Computed properties of Zn2SnSe4 (P-42m)

The starting structure is a calculated one from the Alexandria database (agm003455118).

We optimised the atoms and lattice with plane-wave HSE06 in VASP, keeping the symmetry. For comparison we relaxed it with r2SCAN (VASP), the machine-learned potential PET-MAD-S 1.6 and revTPSS (VASP).

Computing times, on virtual CPUs of a shared Intel Xeon server
Method | k-points | One run
HSE06 (VASP) | 3×3×3 | 6 min on 2 CPUs
r2SCAN (VASP) | 5×5×5 | 3.7 min on 1 CPU
revTPSS (VASP) | 5×5×5 | 4.2 min on 1 CPU
HSEsol (VASP) | 3×3×3 | 2.3 min on 4 CPUs
HSE06+BSE (VASP) | 6×6×6 | 43 min on 16 CPUs
PET-MAD-S 1.6 | n/a | under 1 s on 1 CPU
One run is the wall time to compute the 7-atom cell from scratch, at fixed geometry with those k-points, plus any analysis of its bands, orbitals and charges, which differs between methods. Semilocal runs correct the energies, forces and stresses of HSE06 (VASP) for a coarse k-mesh, and a single run's time leaves them out. The time of a method with +BSE in its name includes its semilocal bands and screening, but not the run whose gap it borrows.

Optical values are for the mean permittivity over polarisations, from direct transitions, broadened by 0.1 eV or more, and lack excitons, local fields and phonons. They have a k-mesh of their own (8×8×8), which can leave them a few per cent off. For HSE06 they come from its own bands, often on a coarser mesh. The onset of absorption is not the band gap. In tests on known crystals, it was typically 23% too low in PBEsol and 8% too low in r2SCAN, but 9% too high with the hybrid HSE06. In tests on transparent crystals, the index at 589 nm was typically 11% too high in PBEsol and 6% too high in r2SCAN, and 3 or 4% off with the hybrid HSE06. The HSE06 k-mesh is coarse, which can put its gap about 0.1 eV off.

The crystal is tetragonal (P-42m). Its primitive cell in fractional coordinates:
a, b, c = 5.703, 5.703, 5.561 Å; α, β, γ = 90°, 90°, 90°
Zn 0 0.5 0
Zn 0.5 0 0
Se 0.7684 0.2316 0.2586
Se 0.2316 0.2316 0.7414
Se 0.2316 0.7684 0.2586
Se 0.7684 0.7684 0.7414
Sn 0.5 0.5 0.5

Zn has 4 Se at 2.48 Å; Sn has 4 Se at 2.55 Å.

Property | HSE06 | r2SCAN | PET-MAD-S 1.6 | revTPSS
Band gap (eV) | 1.48 | 0.87 | n/a | 0.54
Formation energy (eV/atom) | −0.645 | −0.641 | −0.654 | n/a
Volume per atom (Å³) | 25.83 | 25.56 | 25.63 | 24.89
Onset of strong absorption (10 per μm), in eV | 2.86 | 2.28 | n/a | 2.00
Reflectance at 589 nm (%) | 21.3 | 25.8 | n/a | 29.2
Refractive index at 589 nm | 2.70 | 3.02 | n/a | 3.24

In HSE06 the gap is direct; the valence edge is mainly Se p; the conduction edge is mainly Se p and Sn s. SOGGA11 in the program VASP disagrees on the volume per atom, giving 29.24 Å³. Local-orbital PBEsol in the program SIESTA disagrees on the formation energy, giving −0.459 eV/atom.

At 0 K, PET-MAD-S 1.6 finds no imaginary vibration in a supercell of 56 atoms.